Relaxed structures: Na2SeO

Hydrostatic pressure was applied to Na2SeO. The atoms and the lattice relaxed at each pressure.

Na2SeO (P-6m2), at 2.5 GPa, relaxed in PBE (GPAW):
{"group": "P-6m2", "cell": {"a": 4.205, "c": 9.528}, "sites": [["Na", "1b", 0, 0, 0.5], ["Na", "1e", "2/3", "1/3", 0], ["Na", "2h", "1/3", "2/3", 0.2111], ["O", "2g", 0, 0, 0.0809], ["Se", "2i", "2/3", "1/3", 0.3697]]}

Na2SeO (P-6m2), at 5 GPa, relaxed in PBE (GPAW):
{"group": "P-6m2", "cell": {"a": 4.134, "c": 9.287}, "sites": [["Na", "1b", 0, 0, 0.5], ["Na", "1e", "2/3", "1/3", 0], ["Na", "2h", "1/3", "2/3", 0.2077], ["O", "2g", 0, 0, 0.083], ["Se", "2i", "2/3", "1/3", 0.367]]}

Na2SeO (P-6m2), at 10 GPa, relaxed in PBE (GPAW):
{"group": "P-6m2", "cell": {"a": 4.03, "c": 8.955}, "sites": [["Na", "1b", 0, 0, 0.5], ["Na", "1e", "2/3", "1/3", 0], ["Na", "2h", "1/3", "2/3", 0.2027], ["O", "2g", 0, 0, 0.086], ["Se", "2i", "2/3", "1/3", 0.3634]]}
